Relaxed structures: Cd4ZnSe4Te

A uniaxial stress strained Cd4ZnSe4Te along [0001]. Positive strain is tensile. Indices refer to the conventional cell of the ordered crystal (R3m). The atoms and the rest of the lattice relaxed, so that the only stress is the imposed one.

Cd4ZnSe4Te (R3m), -2% uniaxial strain along [0001], relaxed in PBE (VASP):
{"group": "Cm", "cell": {"a": 7.624, "b": 4.402, "c": 17.78, "beta": 98.22}, "sites": [["Cd", "2a", 0.1059, 0.5, 0.8175], ["Cd", "2a", 0.1975, 0, 0.592], ["Cd", "2a", 0.2973, 0.5, 0.3919], ["Cd", "2a", 0.3974, 0, 0.1923], ["Se", "2a", 0.0481, 0, 0.1443], ["Se", "2a", 0.156, 0.5, 0.9684], ["Se", "2a", 0.3479, 0.5, 0.5432], ["Se", "2a", 0.4478, 0, 0.3435], ["Te", "2a", 0.2509, 0, 0.7526], ["Zn", "2a", 0.0012, 0, 0.0043]]}

Cd4ZnSe4Te (R3m), -1% uniaxial strain along [0001], relaxed in PBE (VASP):
{"group": "Cm", "cell": {"a": 7.601, "b": 4.389, "c": 17.956, "beta": 98.11}, "sites": [["Cd", "2a", 0.1024, 0.5, 0.8072], ["Cd", "2a", 0.2024, 0, 0.6075], ["Cd", "2a", 0.3023, 0.5, 0.4073], ["Cd", "2a", 0.3938, 0, 0.182], ["Se", "2a", 0.0523, 0.5, 0.657], ["Se", "2a", 0.1523, 0, 0.4572], ["Se", "2a", 0.3444, 0, 0.0323], ["Se", "2a", 0.4522, 0.5, 0.8563], ["Te", "2a", 0.2491, 0.5, 0.2477], ["Zn", "2a", 0.4988, 0.5, 0.9953]]}

Cd4ZnSe4Te (R3m), +1% uniaxial strain along [0001], relaxed in PBE (VASP):
{"group": "Cm", "cell": {"a": 7.555, "b": 4.362, "c": 18.31, "beta": 97.91}, "sites": [["Cd", "2a", 0.1019, 0.5, 0.8063], ["Cd", "2a", 0.2021, 0, 0.6064], ["Cd", "2a", 0.3021, 0.5, 0.4062], ["Cd", "2a", 0.3932, 0, 0.181], ["Se", "2a", 0.0527, 0.5, 0.658], ["Se", "2a", 0.1527, 0, 0.458], ["Se", "2a", 0.3448, 0, 0.0334], ["Se", "2a", 0.4525, 0.5, 0.8575], ["Te", "2a", 0.2491, 0.5, 0.2485], ["Zn", "2a", 0.4987, 0.5, 0.9947]]}

Cd4ZnSe4Te (R3m), +2% uniaxial strain along [0001], relaxed in PBE (VASP):
{"group": "Cm", "cell": {"a": 7.533, "b": 4.35, "c": 18.487, "beta": 97.81}, "sites": [["Cd", "2a", 0.107, 0.5, 0.8195], ["Cd", "2a", 0.198, 0, 0.5941], ["Cd", "2a", 0.298, 0.5, 0.394], ["Cd", "2a", 0.3982, 0, 0.1942], ["Se", "2a", 0.0474, 0, 0.142], ["Se", "2a", 0.155, 0.5, 0.9662], ["Se", "2a", 0.3471, 0.5, 0.5415], ["Se", "2a", 0.4472, 0, 0.3415], ["Te", "2a", 0.2507, 0, 0.7512], ["Zn", "2a", 0.0013, 0, 0.0057]]}

Cd4ZnSe4Te (R3m), +2% uniaxial strain along [0001], other dimensions held, relaxed in PBE (VASP):
{"group": "Cm", "cell": {"a": 7.577, "b": 4.375, "c": 18.489, "beta": 97.86}, "sites": [["Cd", "2a", 0.1067, 0.5, 0.8191], ["Cd", "2a", 0.1979, 0, 0.5939], ["Cd", "2a", 0.2979, 0.5, 0.3937], ["Cd", "2a", 0.3981, 0, 0.194], ["Se", "2a", 0.0475, 0, 0.1423], ["Se", "2a", 0.1551, 0.5, 0.9662], ["Se", "2a", 0.3472, 0.5, 0.5417], ["Se", "2a", 0.4472, 0, 0.3418], ["Te", "2a", 0.2508, 0, 0.7515], ["Zn", "2a", 0.0015, 0, 0.0058]]}
